Relaxed structures: RhCo

In RhCo, every Rh atom was replaced by Cu or Pd. Each began in the structure of RhCo, and the atoms and the lattice relaxed within its symmetry.

RhCo (P3m1), spin-polarized, not the ground state, relaxed in PBE (VASP):
{"group": "P3m1", "cell": {"a": 2.64, "c": 8.408}, "sites": [["Co", "1a", 0, 0, 0.9884], ["Co", "1c", "2/3", "1/3", 0.7605], ["Rh", "1a", 0, 0, 0.5109], ["Rh", "1b", "1/3", "2/3", 0.2402]]}

CuCo (P3m1), spin-polarized, relaxed in PBE (VASP):
{"group": "P3m1", "cell": {"a": 2.519, "c": 8.321}, "sites": [["Co", "1a", 0, 0, 0.9907], ["Co", "1c", "2/3", "1/3", 0.7586], ["Cu", "1a", 0, 0, 0.5036], ["Cu", "1b", "1/3", "2/3", 0.2471]]}

PdCo (P3m1), spin-polarized, relaxed in PBE (VASP):
{"group": "P3m1", "cell": {"a": 2.683, "c": 8.552}, "sites": [["Co", "1a", 0, 0, 0.9833], ["Co", "1c", "2/3", "1/3", 0.7646], ["Pd", "1a", 0, 0, 0.5167], ["Pd", "1b", "1/3", "2/3", 0.2354]]}

CuCo (P3m1), held on the lattice of RhCo, spin-polarized, relaxed in PBE (VASP):
{"group": "P3m1", "cell": {"a": 2.64, "c": 8.408}, "sites": [["Co", "1a", 0, 0, 0.9885], ["Co", "1c", "2/3", "1/3", 0.7604], ["Cu", "1a", 0, 0, 0.5047], ["Cu", "1b", "1/3", "2/3", 0.2464]]}
